Relaxed structures: CuGaS2

A uniaxial stress strained CuGaS2 along [001]. Positive strain is tensile. The atoms and the rest of the lattice relaxed, so that the only stress is the imposed one.

CuGaS2 (P4/mmm), relaxed in PBEsol (VASP):
{"group": "P4/mmm", "cell": {"a": 3.53, "c": 4.91}, "sites": [["Cu", "1b", 0, 0, 0.5], ["Ga", "1c", 0.5, 0.5, 0], ["S", "1a", 0, 0, 0], ["S", "1d", 0.5, 0.5, 0.5]]}

CuGaS2 (P4/mmm), +1% uniaxial strain along [001], relaxed in PBEsol (VASP):
{"group": "P4/mmm", "cell": {"a": 3.521, "c": 4.96}, "sites": [["Cu", "1b", 0, 0, 0.5], ["Ga", "1c", 0.5, 0.5, 0], ["S", "1a", 0, 0, 0], ["S", "1d", 0.5, 0.5, 0.5]]}

CuGaS2 (P4/mmm), +2% uniaxial strain along [001], relaxed in PBEsol (VASP):
{"group": "P4/mmm", "cell": {"a": 3.513, "c": 5.009}, "sites": [["Cu", "1b", 0, 0, 0.5], ["Ga", "1c", 0.5, 0.5, 0], ["S", "1a", 0, 0, 0], ["S", "1d", 0.5, 0.5, 0.5]]}

CuGaS2 (P4/mmm), +3% uniaxial strain along [001], relaxed in PBEsol (VASP):
{"group": "P4/mmm", "cell": {"a": 3.505, "c": 5.058}, "sites": [["Cu", "1b", 0, 0, 0.5], ["Ga", "1c", 0.5, 0.5, 0], ["S", "1a", 0, 0, 0], ["S", "1d", 0.5, 0.5, 0.5]]}

CuGaS2 (P4/mmm), +3% uniaxial strain along [001], relaxed in LDA (GPAW):
{"group": "P4/mmm", "cell": {"a": 3.479, "c": 5.027}, "sites": [["Cu", "1b", 0, 0, 0.5], ["Ga", "1c", 0.5, 0.5, 0], ["S", "1a", 0, 0, 0], ["S", "1d", 0.5, 0.5, 0.5]]}

CuGaS2 (P4/mmm), +3% uniaxial strain along [001], relaxed in r2SCAN (VASP):
{"group": "P4/mmm", "cell": {"a": 3.533, "c": 5.094}, "sites": [["Cu", "1b", 0, 0, 0.5], ["Ga", "1c", 0.5, 0.5, 0], ["S", "1a", 0, 0, 0], ["S", "1d", 0.5, 0.5, 0.5]]}

CuGaS2 (P4/mmm), +3% uniaxial strain along [001], other dimensions held, relaxed in PBEsol (VASP):
{"group": "P4/mmm", "cell": {"a": 3.53, "c": 5.058}, "sites": [["Cu", "1b", 0, 0, 0.5], ["Ga", "1c", 0.5, 0.5, 0], ["S", "1a", 0, 0, 0], ["S", "1d", 0.5, 0.5, 0.5]]}
